Hexagonal Lu3Y2GaN6 from first principles

This crystal was derived from Sc3In2GaN6 (P3m1; itself made from InN by substitution) by replacing In by Y, then replacing Sc by Lu.

Our DFT code relaxed the cell in r2SCAN, with our DFT code's soft PAW datasets, plane waves to 500 eV, Gaussian smearing of 0.02 eV. That geometry also served for the hybrid HSE06 (our DFT code). A copy was also relaxed with PBEsol (our DFT code).

Computing times, on virtual CPUs of a shared AMD EPYC server
Method | k-points | One run
r2SCAN (our DFT code) | 8×8×2 | 45 s on 1 CPU
PBEsol (our DFT code) | 8×8×2 | 35 s on 1 CPU
SCAN (VASP) | 8×8×2 | not given
DSH (VASP) | 4×4×1 | not given
HSE06 (our DFT code) | 6×6×2 | 1.7 min on 2 CPUs
One run is the wall time to compute the 12-atom cell from scratch, at fixed geometry with those k-points, plus any analysis of its bands, orbitals and charges, which differs between methods. One run of DSH (VASP) leaves out the run for its permittivity. Semilocal runs correct the energies, forces and stresses of HSE06 (our DFT code) for a coarse k-mesh, and a single run's time leaves them out.

A machine-learned potential finds that this structure, once disturbed, distorts and gains at least 14 meV per atom. The HSE06 k-mesh is coarse, which can put its gap about 0.05 eV off.

The crystal is hexagonal (P-6m2). Its primitive cell in POSCAR format:
Lu3Y2GaN6
1.0
3.3816 0 -1.9524
-3.3816 0 -1.9524
0 14.0852 0
N Lu Ga Y
6 3 1 2
Direct
0.6667 0.3333 0.3095
0.3333 0.6667 0.133
0.6667 0.3333 0.6505
0.3333 0.6667 0.48
0.6667 0.3333 0.98
0.3333 0.6667 0.827
0.6667 0.3333 0.1341
0.6667 0.3333 0.48
0.6667 0.3333 0.8259
0.3333 0.6667 0.98
0.3333 0.6667 0.3078
0.3333 0.6667 0.6522

Y has 5 N at 2.25 to 2.46 Å; Lu has 5 N at 2.17 to 2.47 Å; Ga has 5 N at 2.16 to 2.25 Å.

Property | r2SCAN | HSE06 | PBEsol
Band gap (eV) | 1.45 | 2.16 | 1.00
Formation energy (eV/atom) | −1.582 | n/a | −1.447
Volume per atom (Å³) | 15.50 | n/a | 15.23
Mean static permittivity | 39.2 | n/a | n/a
Bulk modulus (GPa) | n/a | n/a | 144
Harmonic-mean hole mass (m_e) | 0.33 | 0.33 | 0.29

In r2SCAN the valence edge is mainly N p.

At 0 K, r2SCAN finds no imaginary vibration at the zone centre.